Relaxed structures: Bi3Te2Se

One point defect at a time was put into Bi3Te2Se: Bi-on-Se antisite (3-fold site); Te vacancy (site 4 of 4); Bi vacancy (site 2 of 6). The perfect cell has 36 atoms. Its lattice was held, and the atoms relaxed.

Bi3Te2Se (P3m1), relaxed in PBE+D3(BJ):
{"group": "P3m1", "cell": {"a": 4.355, "c": 23.42}, "sites": [["Bi", "1a", 0, 0, 0.1144], ["Bi", "1a", 0, 0, 0.875], ["Bi", "1b", "1/3", "2/3", 0.2881], ["Bi", "1b", "1/3", "2/3", 0.542], ["Bi", "1c", "2/3", "1/3", 0.4685], ["Bi", "1c", "2/3", "1/3", 0.7221], ["Se", "1b", "1/3", "2/3", 0.7985], ["Se", "1c", "2/3", "1/3", 0.9375], ["Te", "1a", 0, 0, 0.3637], ["Te", "1a", 0, 0, 0.647], ["Te", "1b", "1/3", "2/3", 0.0406], ["Te", "1c", "2/3", "1/3", 0.2028]]}

A neutral Bi-on-Se antisite (3-fold site) in Bi3Te2Se (P3m1), 36-atom cell, relaxed in PBE+D3(BJ):
{"group": "P31m", "cell": {"a": 7.544, "c": 23.42}, "sites": [["Bi", "1a", 0, 0, 0.0503], ["Bi", "1a", 0, 0, 0.2782], ["Bi", "1a", 0, 0, 0.532], ["Bi", "2b", "1/3", "2/3", 0.2792], ["Bi", "2b", "1/3", "2/3", 0.531], ["Bi", "3c", 0, 0.3322, 0.4586], ["Bi", "3c", 0, 0.3336, 0.711], ["Bi", "3c", 0, 0.6636, 0.1264], ["Bi", "3c", 0, 0.6693, 0.8836], ["Se", "2b", "1/3", "2/3", 0.0646], ["Se", "3c", 0, 0.3226, 0.2066], ["Te", "1a", 0, 0, 0.7953], ["Te", "2b", "1/3", "2/3", 0.7958], ["Te", "3c", 0, 0.3365, 0.9575], ["Te", "3c", 0, 0.6619, 0.3552], ["Te", "3c", 0, 0.6667, 0.6354]]}

A neutral Te vacancy (site 4 of 4) in Bi3Te2Se (P3m1), 36-atom cell, relaxed in PBE+D3(BJ):
{"group": "P31m", "cell": {"a": 7.544, "c": 23.42}, "sites": [["Bi", "1a", 0, 0, 0.2788], ["Bi", "1a", 0, 0, 0.538], ["Bi", "2b", "1/3", "2/3", 0.2782], ["Bi", "2b", "1/3", "2/3", 0.5329], ["Bi", "3c", 0, 0.2921, 0.715], ["Bi", "3c", 0, 0.3276, 0.4609], ["Bi", "3c", 0, 0.662, 0.8807], ["Bi", "3c", 0, 0.6669, 0.1243], ["Se", "1a", 0, 0, 0.0604], ["Se", "2b", "1/3", "2/3", 0.0617], ["Se", "3c", 0, 0.332, 0.2009], ["Te", "2b", "1/3", "2/3", 0.7951], ["Te", "3c", 0, 0.3399, 0.9551], ["Te", "3c", 0, 0.6536, 0.6393], ["Te", "3c", 0, 0.666, 0.3537]]}

A neutral Bi vacancy (site 2 of 6) in Bi3Te2Se (P3m1), 36-atom cell, relaxed in PBE+D3(BJ):
{"group": "P31m", "cell": {"a": 7.544, "c": 23.42}, "sites": [["Bi", "1a", 0, 0, 0.4688], ["Bi", "2b", "1/3", "2/3", 0.4629], ["Bi", "2b", "1/3", "2/3", 0.712], ["Bi", "3c", 0, 0.3336, 0.1227], ["Bi", "3c", 0, 0.3418, 0.8789], ["Bi", "3c", 0, 0.6523, 0.5417], ["Bi", "3c", 0, 0.6661, 0.2786], ["Se", "1a", 0, 0, 0.2021], ["Se", "2b", "1/3", "2/3", 0.202], ["Se", "3c", 0, 0.6675, 0.06], ["Te", "1a", 0, 0, 0.9522], ["Te", "2b", "1/3", "2/3", 0.9551], ["Te", "3c", 0, 0.3263, 0.6376], ["Te", "3c", 0, 0.33, 0.3549], ["Te", "3c", 0, 0.6761, 0.7927]]}
